Monoclinic Al2TaCo3 from first principles

This crystal was derived from Ti2TaCo3 (Cm; itself made from Ti by substitution) by replacing Ti by Al.

How was it computed?
Structure relaxed by PBEsol in a DFT program. Also run on that structure: r2SCAN. Relaxed separately: the machine-learned potential PET-OMat-S.

Computing times, on virtual CPUs of a shared Intel Xeon (Granite Rapids) server
Method | k-points | One run
PBEsol | 9×9×4 | 1.8 min on 16 CPUs
r2SCAN | 9×9×4 | 6.5 min on 6 CPUs
PET-OMat-S | n/a | 1 s on 1 CPU
One run is the wall time to compute the 12-atom cell from scratch, at fixed geometry with those k-points, plus any analysis of its bands, orbitals and charges, which differs between methods.

The density of states is a broadened average over interpolated bands, and can be 20% or more from the value at the Fermi level itself. Bulk Al2TaCo3 was computed with parallel spins. At its relaxed geometry under PBEsol, one antiparallel start ends within 15 meV per magnetic atom, so the true order is left open.

Where are the atoms?
The crystal is monoclinic (Cm). Its primitive cell in POSCAR format:
Al2TaCo3
1.0
0 -3.6728 0
-0.1138 1.8364 -5.3566
7.6135 0 0.0008
Al Co Ta
4 6 2
Direct
0.6007 0.2015 0.6244
0.1055 0.211 0.8843
0.7319 0.4637 0.3534
0.9181 0.8362 0.1497
0.5749 0.1499 0.1205
0.0824 0.1649 0.3681
0.2464 0.4929 0.136
0.2511 0.5021 0.6164
0.7524 0.5048 0.8915
0.4163 0.8327 0.3676
0.913 0.8261 0.6024
0.4071 0.8143 0.8855

What does the calculation predict?
Property | PBEsol | PET-OMat-S | r2SCAN
Formation energy (eV/atom) | −0.244 | −0.240 | n/a
Spin moment per atom (μB) | 0.08 | n/a | 0.52
Volume per atom (Å³) | 12.48 | 12.98 | n/a
Bulk modulus (GPa) | n/a | 166 | n/a
Density of states within 0.4 eV of E_F (states/eV per atom) | 0.99 | n/a | 0.77

It has no band gap in PBEsol, and the states at the Fermi level are mainly Co d.

What is known of its stability?
At 0 K, PET-OMat-S finds no imaginary vibration in a supercell of 48 atoms.